Relaxed structures: SnGeTe2

One point defect at a time was put into SnGeTe2: Ge vacancy; Sn vacancy; Te vacancy (next to 2 Ge and 4 Sn). The perfect cell has 32 atoms. Its lattice was held, and the atoms relaxed.

A neutral Ge vacancy in SnGeTe2 (P4/mmm), 32-atom cell, relaxed in PBEsol (GPAW):
{"group": "I4/mmm", "cell": {"a": 12.188, "c": 12.197}, "sites": [["Ge", "2b", 0, 0, 0.5], ["Ge", "4c", 0, 0.5, 0], ["Ge", "8h", 0.2469, 0.2469, 0], ["Sn", "16n", 0, 0.2479, 0.2482], ["Te", "4d", 0, 0.5, 0.25], ["Te", "4e", 0, 0, 0.2564], ["Te", "8f", 0.25, 0.25, 0.25], ["Te", "8i", 0, 0.2565, 0], ["Te", "8j", 0, 0.251, 0.5]]}

A neutral Sn vacancy in SnGeTe2 (P4/mmm), 32-atom cell, relaxed in PBEsol (GPAW):
{"group": "I4/mmm", "cell": {"a": 12.188, "c": 12.197}, "sites": [["Ge", "16n", 0, 0.2461, 0.2459], ["Sn", "2b", 0, 0, 0.5], ["Sn", "4c", 0, 0.5, 0], ["Sn", "8h", 0.248, 0.248, 0], ["Te", "4d", 0, 0.5, 0.25], ["Te", "4e", 0, 0, 0.2472], ["Te", "8f", 0.25, 0.25, 0.25], ["Te", "8i", 0, 0.2465, 0], ["Te", "8j", 0, 0.2496, 0.5]]}

A neutral Te vacancy (next to 2 Ge and 4 Sn) in SnGeTe2 (P4/mmm), 32-atom cell, relaxed in PBEsol (GPAW):
{"group": "I4/mmm", "cell": {"a": 12.188, "c": 12.197}, "sites": [["Ge", "4d", 0, 0.5, 0.25], ["Ge", "4e", 0, 0, 0.2435], ["Ge", "8f", 0.25, 0.25, 0.25], ["Sn", "8i", 0, 0.2524, 0], ["Sn", "8j", 0, 0.2276, 0.5], ["Te", "2a", 0, 0, 0], ["Te", "4c", 0, 0.5, 0], ["Te", "8h", 0.2499, 0.2499, 0.5], ["Te", "16n", 0, 0.2499, 0.2502]]}
